Relaxed structures: Ag

A uniaxial stress strained pure Ag along [110]. Positive strain is tensile. The atoms and the rest of the lattice relaxed, so that the only stress is the imposed one.

Ag (Fm-3m), -3% uniaxial strain along [110], relaxed in PBEsol (VASP):
{"group": "Immm", "cell": {"a": 2.779, "b": 2.851, "c": 4.158}, "sites": [["Ag", "2a", 0, 0, 0]]}

Ag (Fm-3m), -1.5% uniaxial strain along [110], relaxed in PBEsol (VASP):
{"group": "Immm", "cell": {"a": 2.822, "b": 2.859, "c": 4.105}, "sites": [["Ag", "2a", 0, 0, 0]]}

Ag (Fm-3m), +1.5% uniaxial strain along [110], relaxed in PBEsol (VASP):
{"group": "Immm", "cell": {"a": 2.872, "b": 2.908, "c": 3.985}, "sites": [["Ag", "2a", 0, 0, 0]]}

Ag (Fm-3m), +3% uniaxial strain along [110], relaxed in PBEsol (VASP):
{"group": "Immm", "cell": {"a": 2.863, "b": 2.95, "c": 3.951}, "sites": [["Ag", "2a", 0, 0, 0]]}

Ag (Fm-3m), +3% uniaxial strain along [110], other dimensions held, relaxed in PBEsol (VASP):
{"group": "Immm", "cell": {"a": 2.865, "b": 2.95, "c": 4.051}, "sites": [["Ag", "2a", 0, 0, 0]]}
